Relaxed structures: GeO2

The crystal structure of GeO2 was changed from P3221 to Pnnm, Pbcn or P3121. The composition was held, and the atoms and the lattice relaxed within each structure's symmetry.

GeO2 (P3221), relaxed in PBEsol+D3(BJ) (GPAW):
{"group": "P3_221", "cell": {"a": 4.901, "c": 5.685}, "sites": [["Ge", "3b", 0, 0.4445, "5/6"], ["O", "6c", 0.0711, 0.6852, 0.0848]]}
